Relaxed structures: CaGe

The outermost plane of Ca on both faces of a (001) film of CaGe was replaced by Sc, La or Gd. The film has 8 atoms in its cell. They relaxed, at the in-plane lattice that an earlier step gave it.

A (001) film of CaGe, about 8 Å thick, relaxed in LDA:
8
Lattice="4.427 0 0 -2.2135 5.2952 0 0 0 18.9011" pbc="T T F"
Ca 2.213 3.89 6.338
Ge 2.213 0.745 6.409
Ca 0 1.498 8.438
Ge 0 4.58 8.403
Ge 2.213 0.715 10.498
Ca 2.213 3.797 10.463
Ge 0 4.55 12.492
Ca 0 1.405 12.563

A (001) film of CaGe, about 8 Å thick, with Sc for the outermost Ca, relaxed in LDA:
8
Lattice="4.427 0 0 -2.2135 5.2952 0 0 0 19.2286" pbc="T T F"
Ge 2.213 0.581 6.533
Sc 2.213 4.136 6.853
Ca 0 1.517 8.539
Ge 0 4.495 8.62
Ge 2.213 0.8 10.609
Ca 2.213 3.778 10.69
Sc 0 1.16 12.375
Ge 0 4.715 12.695

A (001) film of CaGe, about 8 Å thick, with La for the outermost Ca, relaxed in LDA:
8
Lattice="4.427 0 0 -2.2135 5.2952 0 0 0 19.2286" pbc="T T F"
La 2.213 3.997 6.51
Ge 2.213 0.844 6.637
Ge 0 4.543 8.581
Ca 0 1.507 8.651
Ge 2.213 0.752 10.648
Ca 2.213 3.789 10.577
Ge 0 4.451 12.592
La 0 1.299 12.719

A (001) film of CaGe, about 8 Å thick, with Gd for the outermost Ca, spin-polarized, relaxed in LDA:
8
Lattice="4.427 0 0 -2.2135 5.2952 0 0 0 19.2286" pbc="T T F"
Ge 2.213 0.765 6.578
Gd 2.213 3.996 6.641
Ca 0 1.502 8.606
Ge 0 4.536 8.584
Ge 2.213 0.759 10.645
Ca 2.213 3.794 10.622
Gd 0 1.299 12.587
Ge 0 4.53 12.65
